CaIrMnSi2 (I-4m2)

This crystal was derived from CaIrCoSi2 (I-4m2) by replacing Co by Mn.

We optimised the atoms and lattice with plane-wave r2SCAN, keeping the symmetry. For comparison we relaxed it with the hybrid HSE06 and PBEsol.

Computing times, on virtual CPUs of a shared AMD EPYC server
Method | k-points | One run
r2SCAN | 10×10×10 | 1.8 min on 1 CPU
PBEsol | 10×10×10 | 72 s on 1 CPU
HSE06 | 8×8×8 | 72 s on 8 CPUs
PBEsol+DMFT (w2dynamics) | 12×12×12 | not given
One run is the wall time to compute the 5-atom cell from scratch, at fixed geometry with those k-points, plus any analysis of its bands, orbitals and charges, which differs between methods. DMFT's k-points and times are for primitive cells, which can have fewer atoms, and one run covers its bands and all the iterations of its loop.

r2SCAN tends to overstate a metal's moments. The formation energy's elemental references include antiferromagnetic fcc Mn. HSE06 tends to make a metal's bands too wide and its moments too large, so a GGA is often nearer to measurement. Bulk CaIrMnSi2 was computed with parallel spins. At its relaxed geometry under PBEsol, the lower of two antiparallel starts ends about 45 meV per magnetic atom higher, and no other order was tried. That test may not hold for r2SCAN, which finds much larger moments.

data_CaIrMnSi2
_symmetry_space_group_name_H-M 'I-4m2'
_symmetry_Int_Tables_number 119
_cell_length_a 3.989
_cell_length_b 3.989
_cell_length_c 10.383
_cell_angle_alpha 90
_cell_angle_beta 90
_cell_angle_gamma 90
loop_
_atom_site_label
_atom_site_fract_x
_atom_site_fract_y
_atom_site_fract_z
Si1 0 0 0.3803
Ca1 0 0 0
Mn1 0 0.5 0.25
Ir1 0.5 0 0.25

Formation energy (eV/atom): r2SCAN gives −0.769, HSE06 gives −0.661, PBEsol gives −0.707
Spin moment per atom (μB): r2SCAN gives 0.54, HSE06 gives 0.63, PBEsol gives 0.48
Volume per atom (Å³): r2SCAN gives 16.52, HSE06 gives 16.81, PBEsol gives 16.07
Bulk modulus (GPa): HSE06 gives 91, PBEsol gives 133

It has no band gap in r2SCAN, and the states at the Fermi level are mainly Mn d, Si p and Ir d. It has none in HSE06 either. Dynamical mean-field theory (PBEsol+DMFT in w2dynamics; U = 6 eV and J = 0.76 eV on Mn d) describes the paramagnet at 600 K. Such results depend on U and J. The paramagnet is a bad metal, in which d electrons of Mn scatter too strongly to form quasiparticles, so it has no mass enhancement. It has unscreened d moments of up to 2.5 μB.

At 0 K, r2SCAN finds no imaginary vibration at the zone centre.